Ir3NiSi8 (R-3m)

This crystal was modelled from Co3NiSi8 (R-3m; itself made from CoSi2 by substitution) by replacing Co by Ir.

How was it computed?
PBEsol: plane-wave DFT (VASP), gave the structure
PET-OMat-S: machine-learned potential, relaxed for itself

Computing times, on virtual CPUs of a shared server
Method | k-points | Work | Runs | Total CPU time
PBEsol (VASP) | 9×9×9 | 4 cells of 12 atoms, relaxed | 24 | 4 h
LAK (VASP) | 9×9×9 | 4 cells of 12 atoms, fixed geometry | 11 | 4.1 h
PET-OMat-S | n/a | 4 cells of 12 atoms, relaxed, some with phonons and elastic constants | 121 | 1.1 min
This crystal was computed as one of a series. A total includes any relaxation, mostly from another method's geometry, and further runs for band edges, spin states, other properties or references, whose cells and meshes can differ.

The properties listed below are for a state with no moment on Ni. The density of states is a broadened average over interpolated bands, and can be 20% or more from the value at the Fermi level itself.

What does the calculation predict?
Property | Method and value
Formation energy (eV/atom) | PBEsol gives −0.542, PET-OMat-S gives −0.459
Volume per atom (Å³) | PBEsol gives 14.73, PET-OMat-S gives 15.08
Bulk modulus (GPa) | PET-OMat-S gives 168
Density of states within 0.4 eV of E_F (states/eV per atom) | PBEsol gives 0.28

It has no band gap in PBEsol.

What is known of its stability?
At 0 K, PET-OMat-S finds no imaginary vibration in a supercell of 48 atoms.

Where are the atoms?
The crystal is trigonal, R-3m (No. 166, hexagonal axes), with a = 3.953 Å, c = 39.196 Å. Its sites are Si 6c (0, 0, 0.3150), 6c (0, 0, 0.0599), 6c (0, 0, 0.1895), 6c (0, 0, 0.4374); Ir 6c (0, 0, 0.2530), 3b (0, 0, 1/2); Ni 3a (0, 0, 0).